Relaxed structures: Mg2CrCo3S8

One point defect at a time was put into Mg2CrCo3S8: Mg vacancy; S-on-Mg antisite; Cr-on-Co antisite. The perfect cell has 28 atoms. Its lattice was held, and the atoms relaxed.

Mg2CrCo3S8 (R-3m), spin-polarized, not the ground state, relaxed in r2SCAN:
{"group": "R-3m", "cell": {"a": 6.967, "c": 17.149}, "sites": [["Co", "9d", 0, 0.5, 0.5], ["Cr", "3a", 0, 0, 0], ["Mg", "6c", 0, 0, 0.3749], ["S", "6c", 0, 0, 0.2323], ["S", "18h", 0.0371, 0.5186, 0.7593]]}

Mg2CrCo3S8 (R-3m), spin-polarized, not the ground state, relaxed in PBEsol:
{"group": "R-3m", "cell": {"a": 6.907, "c": 16.923}, "sites": [["Co", "9d", 0, 0.5, 0.5], ["Cr", "3a", 0, 0, 0], ["Mg", "6c", 0, 0, 0.3748], ["S", "6c", 0, 0, 0.2302], ["S", "18h", 0.0407, 0.5203, 0.7599]]}

Mg2CrCo3S8 (R-3m), spin-polarized, not the ground state, relaxed in r2SCAN+rVV10:
{"group": "R-3m", "cell": {"a": 6.945, "c": 17.099}, "sites": [["Co", "9d", 0, 0.5, 0.5], ["Cr", "3a", 0, 0, 0], ["Mg", "6c", 0, 0, 0.3747], ["S", "6c", 0, 0, 0.2323], ["S", "18h", 0.0367, 0.5184, 0.7592]]}

A neutral Mg vacancy in Mg2CrCo3S8 (R-3m), 28-atom cell, spin-polarized, not the ground state, relaxed in r2SCAN:
27
Lattice="-3.4833 6.0332 0 3.4833 6.0332 0 3.4833 2.0111 -11.4325" pbc="T T T"
Mg 3.483 6.033 -10.74
S 3.483 3.794 -9.824
S 1.544 7.153 -9.824
S 5.422 7.153 -9.824
S 3.483 10.055 -9.704
Co 1.748 3.013 -8.535
Co 0 6.041 -8.535
Co 1.735 9.046 -8.535
S 0 8.044 -7.425
S 1.52 4.9 -7.263
S 3.483 8.3 -7.263
S 1.963 10.933 -7.263
Mg 3.483 6.033 -6.447
Cr 0 4.022 -5.526
S 1.63 3.081 -4.132
S 0 5.904 -4.132
S 1.853 9.114 -4.132
S 3.483 6.033 -4.028
Co 1.714 5.012 -2.943
Co 3.483 8.077 -2.943
Co 1.77 11.045 -2.943
S 0 4.022 -1.807
S -1.941 6.924 -1.609
S 1.941 6.924 -1.609
S 0 10.285 -1.609
Mg 0 8.044 -0.728
Cr 3.483 6.033 -0.011

A neutral Mg vacancy in Mg2CrCo3S8 (R-3m), 28-atom cell, spin-polarized, not the ground state, relaxed in PBEsol:
27
Lattice="-3.4535 5.9816 0 3.4535 5.9816 0 3.4535 1.9939 -11.2821" pbc="T T T"
Mg 3.453 5.982 -10.599
S 3.453 3.735 -9.67
S 1.508 7.105 -9.67
S 5.399 7.105 -9.67
S 3.453 9.969 -9.529
Co 1.727 2.991 -8.395
Co 0 5.982 -8.395
Co 1.726 8.972 -8.395
S 0 7.976 -7.301
S 1.453 4.827 -7.116
S 3.453 8.292 -7.116
S 2 10.808 -7.116
Mg 3.453 5.982 -6.433
Cr 0 3.988 -5.258
S 1.656 3.031 -4.112
S 0 5.9 -4.112
S 1.797 9.013 -4.112
S 3.453 5.982 -3.999
Co 1.693 4.965 -2.956
Co 3.453 8.015 -2.956
Co 1.761 10.947 -2.956
S 0 3.988 -1.834
S -1.944 6.853 -1.645
S 1.944 6.853 -1.645
S 0 10.22 -1.645
Mg 0 7.976 -0.713
Cr 3.453 5.982 -0.021

A neutral Mg vacancy in Mg2CrCo3S8 (R-3m), 28-atom cell, spin-polarized, not the ground state, relaxed in r2SCAN+rVV10:
27
Lattice="-3.4723 6.0141 0 3.4723 6.0141 0 3.4723 2.0047 -11.3992" pbc="T T T"
Mg 3.472 6.014 -10.716
S 3.472 3.784 -9.792
S 1.541 7.129 -9.792
S 5.403 7.129 -9.792
S 3.472 10.024 -9.673
Co 1.742 3.003 -8.504
Co 0 6.021 -8.504
Co 1.73 9.018 -8.504
S 0 8.019 -7.38
S 1.513 4.883 -7.234
S 3.472 8.276 -7.234
S 1.959 10.897 -7.234
Mg 3.472 6.014 -6.432
Cr 0 4.009 -5.492
S 1.64 3.062 -4.132
S 0 5.903 -4.132
S 1.832 9.077 -4.132
S 3.472 6.014 -4.023
Co 1.709 4.996 -2.942
Co 3.472 8.05 -2.942
Co 1.763 11.01 -2.942
S 0 4.009 -1.807
S -1.933 6.903 -1.61
S 1.933 6.903 -1.61
S 0 10.25 -1.61
Mg 0 8.019 -0.721
Cr 3.472 6.014 -0.011

A neutral S-on-Mg antisite in Mg2CrCo3S8 (R-3m), 28-atom cell, spin-polarized, not the ground state, relaxed in r2SCAN:
28
Lattice="-3.4833 6.0332 0 3.4833 6.0332 0 3.4833 2.0111 -11.4325" pbc="T T T"
Cr 0 8.044 -11.414
Mg 3.483 6.033 -10.697
S 3.483 3.803 -9.836
S 1.552 7.148 -9.836
S 5.415 7.148 -9.836
S 3.483 10.055 -9.689
Co 1.753 9.056 -8.575
Co 5.214 9.056 -8.575
Co 3.483 12.054 -8.575
S 0 8.044 -7.546
S 1.551 4.917 -7.295
S 3.483 8.265 -7.295
S 1.933 10.951 -7.295
Mg 3.483 6.033 -6.383
Cr 0 4.022 -5.71
S 0 8.044 -5.545
S 1.484 3.166 -4.062
S 0 5.735 -4.062
S 2 9.199 -4.062
S 3.483 6.033 -3.96
Co 0 2.019 -2.824
Co -1.735 5.024 -2.824
Co 1.735 5.024 -2.824
S 0 4.022 -1.707
S -1.935 6.927 -1.546
S 1.935 6.927 -1.546
S 0 10.279 -1.546
Mg 0 8.044 -0.705

A neutral S-on-Mg antisite in Mg2CrCo3S8 (R-3m), 28-atom cell, spin-polarized, not the ground state, relaxed in PBEsol:
28
Lattice="-3.4535 5.9816 0 3.4535 5.9816 0 3.4535 1.9939 -11.2821" pbc="T T T"
Cr 0 7.976 -11.261
Mg 3.453 5.982 -10.566
S 3.453 3.749 -9.692
S 1.52 7.098 -9.692
S 5.387 7.098 -9.692
S 3.453 9.969 -9.523
Co 1.72 2.994 -8.451
Co 0 5.974 -8.451
Co 1.733 8.976 -8.451
S 0 7.976 -7.451
S 1.522 4.866 -7.206
S 3.453 8.212 -7.206
S 1.932 10.848 -7.206
Mg 3.453 5.982 -6.301
Cr 3.453 9.969 -5.648
S 0 7.976 -5.421
S 1.461 3.144 -4.018
S 0 5.675 -4.018
S 1.993 9.126 -4.018
S 3.453 5.982 -3.886
Co 0 1.996 -2.8
Co -1.725 4.984 -2.8
Co 1.725 4.984 -2.8
S 0 3.988 -1.736
S -1.935 6.858 -1.537
S 1.935 6.858 -1.537
S 0 10.21 -1.537
Mg 0 7.976 -0.684

A neutral S-on-Mg antisite in Mg2CrCo3S8 (R-3m), 28-atom cell, spin-polarized, not the ground state, relaxed in r2SCAN+rVV10:
28
Lattice="-3.4723 6.0141 0 3.4723 6.0141 0 3.4723 2.0047 -11.3992" pbc="T T T"
Cr 0 8.019 -11.381
Mg 3.472 6.014 -10.673
S 3.472 3.794 -9.809
S 1.549 7.124 -9.809
S 5.395 7.124 -9.809
S 3.472 10.024 -9.66
Co 1.747 9.027 -8.549
Co 5.198 9.027 -8.549
Co 3.472 12.016 -8.549
S 0 8.019 -7.525
S 1.547 4.903 -7.272
S 3.472 8.237 -7.272
S 1.925 10.917 -7.272
Mg 3.472 6.014 -6.362
Cr 0 4.009 -5.691
S 0 8.019 -5.523
S 1.486 3.151 -4.052
S 0 5.726 -4.052
S 1.986 9.165 -4.052
S 3.472 6.014 -3.95
Co 0 2.01 -2.817
Co -1.731 5.009 -2.817
Co 1.731 5.009 -2.817
S 0 4.009 -1.705
S -1.927 6.906 -1.542
S 1.927 6.906 -1.542
S 0 10.244 -1.542
Mg 0 8.019 -0.698

A neutral Cr-on-Co antisite in Mg2CrCo3S8 (R-3m), 28-atom cell, spin-polarized, not the ground state, relaxed in r2SCAN:
{"group": "C2/m", "cell": {"a": 12.066, "b": 6.967, "c": 12.119, "beta": 109.38}, "sites": [["Co", "2a", 0, 0, 0], ["Co", "4e", 0.25, 0.25, 0], ["Co", "4f", 0.25, 0.25, 0.5], ["Cr", "2d", 0, 0.5, 0.5], ["Cr", "4i", 0.2475, 0, 0.2481], ["Mg", "4i", 0.0626, 0.5, 0.1854], ["Mg", "4i", 0.0629, 0, 0.6904], ["S", "4i", 0.1339, 0, 0.9025], ["S", "4i", 0.1387, 0.5, 0.3972], ["S", "4i", 0.1476, 0, 0.3891], ["S", "4i", 0.1485, 0.5, 0.8887], ["S", "8j", 0.1287, 0.222, 0.1099], ["S", "8j", 0.1357, 0.2709, 0.6167]]}

A neutral Cr-on-Co antisite in Mg2CrCo3S8 (R-3m), 28-atom cell, spin-polarized, not the ground state, relaxed in PBEsol:
{"group": "C2/m", "cell": {"a": 11.963, "b": 6.907, "c": 11.966, "beta": 109.47}, "sites": [["Co", "2d", 0, 0.5, 0.5], ["Co", "4e", 0.25, 0.25, 0], ["Co", "4f", 0.25, 0.25, 0.5], ["Cr", "2a", 0, 0, 0], ["Cr", "4i", 0.2475, 0.5, 0.7478], ["Mg", "4i", 0.0624, 0.5, 0.1907], ["Mg", "4i", 0.0625, 0, 0.6852], ["S", "4i", 0.1349, 0.5, 0.4055], ["S", "4i", 0.1399, 0, 0.8995], ["S", "4i", 0.1502, 0.5, 0.89], ["S", "4i", 0.1505, 0, 0.3898], ["S", "8j", 0.1293, 0.2806, 0.6089], ["S", "8j", 0.1363, 0.2271, 0.1162]]}

A neutral Cr-on-Co antisite in Mg2CrCo3S8 (R-3m), 28-atom cell, spin-polarized, not the ground state, relaxed in r2SCAN+rVV10:
{"group": "C2/m", "cell": {"a": 12.028, "b": 6.945, "c": 12.084, "beta": 109.38}, "sites": [["Co", "2a", 0, 0, 0], ["Co", "4e", 0.25, 0.25, 0], ["Co", "4f", 0.25, 0.25, 0.5], ["Cr", "2d", 0, 0.5, 0.5], ["Cr", "4i", 0.2475, 0, 0.2481], ["Mg", "4i", 0.0626, 0.5, 0.1857], ["Mg", "4i", 0.0629, 0, 0.6907], ["S", "4i", 0.1339, 0, 0.9024], ["S", "4i", 0.1387, 0.5, 0.3971], ["S", "4i", 0.1474, 0, 0.3891], ["S", "4i", 0.1483, 0.5, 0.8887], ["S", "8j", 0.1286, 0.2224, 0.1099], ["S", "8j", 0.1356, 0.2706, 0.6168]]}
